Relaxed structures: K2NaZnF6

In K2NaZnF6, one Zn atom in 4 was replaced by Al or Cd. All runs used one cell of 40 atoms, in which the atoms and the lattice relaxed.

Al substituting for Zn in K2NaZnF6 (I4/m), 1 in 4, relaxed in PBEsol:
{"group": "I4/m", "cell": {"a": 8.237, "c": 16.551}, "sites": [["Al", "2b", 0, 0, 0.5], ["F", "4e", 0, 0, 0.1175], ["F", "4e", 0, 0, 0.3899], ["F", "8g", 0, 0.5, 0.1328], ["F", "8h", 0.0141, 0.2212, 0.5], ["F", "8h", 0.0176, 0.2344, 0], ["F", "16i", 0.0268, 0.7335, 0.25], ["K", "16i", 0.2487, 0.7508, 0.124], ["Na", "4c", 0, 0.5, 0], ["Na", "4e", 0, 0, 0.2541], ["Zn", "2a", 0, 0, 0], ["Zn", "4d", 0, 0.5, 0.25]]}

Cd substituting for Zn in K2NaZnF6 (I4/m), 1 in 4, relaxed in PBEsol:
{"group": "I4/m", "cell": {"a": 8.317, "c": 16.899}, "sites": [["Cd", "2b", 0, 0, 0.5], ["F", "4e", 0, 0, 0.1164], ["F", "4e", 0, 0, 0.3761], ["F", "8g", 0, 0.5, 0.1344], ["F", "8h", 0.0388, 0.2298, 0], ["F", "8h", 0.0688, 0.2436, 0.5], ["F", "16i", 0.0143, 0.7332, 0.2493], ["K", "16i", 0.2443, 0.2448, 0.1303], ["Na", "4c", 0, 0.5, 0], ["Na", "4e", 0, 0, 0.2474], ["Zn", "2a", 0, 0, 0], ["Zn", "4d", 0, 0.5, 0.25]]}

Cd substituting for Zn in K2NaZnF6 (I4/m), 1 in 4, relaxed in r2SCAN:
{"group": "I4/m", "cell": {"a": 8.289, "c": 16.825}, "sites": [["Cd", "2b", 0, 0, 0.5], ["F", "4e", 0, 0, 0.1165], ["F", "4e", 0, 0, 0.3753], ["F", "8g", 0, 0.5, 0.1342], ["F", "8h", 0.0362, 0.2299, 0], ["F", "8h", 0.0636, 0.2455, 0.5], ["F", "16i", 0.0025, 0.7336, 0.2495], ["K", "16i", 0.2451, 0.7543, 0.1304], ["Na", "4c", 0, 0.5, 0], ["Na", "4e", 0, 0, 0.2469], ["Zn", "2a", 0, 0, 0], ["Zn", "4d", 0, 0.5, 0.25]]}
